CrMoC (P3m1)

CrMoC was modelled from HfMoC (P3m1; itself made from Ta2C by substitution) by replacing Hf by Cr.

GPAW relaxed the cell in PBE, with GPAW's PBE PAW data sets, plane waves to 550 eV, Gaussian smearing of 0.1 eV. A copy was also relaxed with the machine-learned potential SevenNet-l3i5.

Computing times, on virtual CPUs of a shared server
Method | k-points | One run
PBE (GPAW) | 14×14×8 | 79 s on 2 CPUs
MS2 (VASP) | 14×14×8 | not given
SevenNet-l3i5 | n/a | under 1 s on 1 CPU
One run is the wall time to compute the 3-atom cell from scratch, at fixed geometry with those k-points, plus any analysis of its bands, orbitals and charges, which differs between methods.

The properties listed below are for a state with no moment on Cr. The formation energy's elemental references include diamond-cubic C. The plasma energy is the unscreened one, from the bands' slopes on the Fermi surface, which was sampled on a fine grid of its own, and not on the k-mesh. It is not the plasmon's energy, which is shifted by transitions between bands. Among metals that have been measured, Drude fits to optical data mostly come within 10% of such values for simple and noble metals. They are up to about 40% lower for transition metals and their compounds, and lower still for strongly correlated ones. The mean over directions is a root mean square. The product ρλ of resistivity and mean free path follows from the Fermi surface alone, which was sampled on a fine grid of its own, and not on the k-mesh. It assumes one mean free path λ for all electrons, and gives neither ρ nor λ by itself. The smaller it is, the less resistivity a thin film's or wire's surfaces add. As a guide to real films it is rough: among metals that have been measured, fits to resistivity against thickness match it for some, and are larger for most, at times tenfold. The mean over directions is a harmonic one.

Property | PBE | SevenNet-l3i5
Formation energy (eV/atom) | −0.079 | −0.074
Volume per atom (Å³) | 11.24 | 11.42
Drude plasma energy (mean over directions), in eV | 5.38 | n/a
Resistivity times mean free path, ρλ (mean over directions), in 10⁻¹⁶ Ω m² | 7.6 | n/a

It has no band gap in PBE, and the states at the Fermi level are mainly Cr d and Mo d.

At 0 K, SevenNet-l3i5 finds no imaginary vibration in a supercell of 24 atoms.

The crystal is trigonal (P3m1). Its primitive cell in extended XYZ format, in Å:
3
Lattice="2.9535 0 0 -1.4767 2.5578 0 0 0 4.4646" pbc="T T T"
C 0 0 4.378
Mo 0 1.705 1.16
Cr 1.477 0.853 3.391